Computed properties of SiSb4S7 (P-3m1)

SiSb4S7 was derived from SiSb4Te7 (P-3m1) by replacing Te by S.

Structure relaxed by r2SCAN+rVV10 in the program VASP. Also run on that structure: G0W0@HSE06 (VASP). Relaxed separately: rev-vdW-DF2 (VASP).

Computing times, on virtual CPUs of a shared AMD EPYC server
Method | k-points | One run
r2SCAN+rVV10 (VASP) | 8×8×1 | 2.3 min on 2 CPUs
rev-vdW-DF2 (VASP) | 8×8×1 | 73 s on 1 CPU
r2SCAN (VASP) | 8×8×1 | 7.9 min on 1 CPU
HSE06 (VASP) | 8×8×1 | 7.8 min on 6 CPUs
G0W0@HSE06 (VASP) | 4×4×1 | 37 min on 16 CPUs
One run is the wall time to compute the 12-atom cell from scratch, at fixed geometry with those k-points, plus any analysis of its bands, orbitals and charges, which differs between methods. HSE06 (VASP) takes its exact exchange from every second k-point along each axis.

A machine-learned potential finds that this structure, once disturbed, distorts and gains at least 25 meV per atom. The G0W0@HSE06 k-mesh misses a band edge, which was reached by a step of 0.15 eV along the r2SCAN+rVV10 bands. Spin-orbit coupling is left out of the properties listed below, though the crystal holds Sb. The formation energy's elemental references include the S8 molecule.

The crystal is trigonal (P-3m1). Its primitive cell in extended XYZ format, in Å:
12
Lattice="-1.9252 3.3345 0 -1.9252 -3.3345 0 0 0 21.6243" pbc="T T T"
Si 0 0 0
Sb -1.925 -1.111 3.279
Sb -1.925 1.111 18.345
Sb -1.925 -1.111 8.991
Sb -1.925 1.111 12.633
S 0 0 10.812
S 0 0 4.726
S 0 0 16.899
S -1.925 -1.111 14.083
S -1.925 1.111 7.541
S -1.925 -1.111 20.203
S -1.925 1.111 1.421

Band gap (eV): r2SCAN+rVV10 gives 0.39, G0W0@HSE06 gives 0.63, rev-vdW-DF2 gives 0.26
Formation energy (eV/atom): r2SCAN+rVV10 gives −0.239, rev-vdW-DF2 gives −0.305
Volume per atom (Å³): r2SCAN+rVV10 gives 23.14, rev-vdW-DF2 gives 23.17
Bulk modulus (GPa): r2SCAN+rVV10 gives 39, rev-vdW-DF2 gives 39

In r2SCAN+rVV10 the valence edge is mainly S p; the conduction edge is mainly Sb p, S s and Si p. evGW@r2SCAN in the program VASP has no result, as it failed a test of convergence.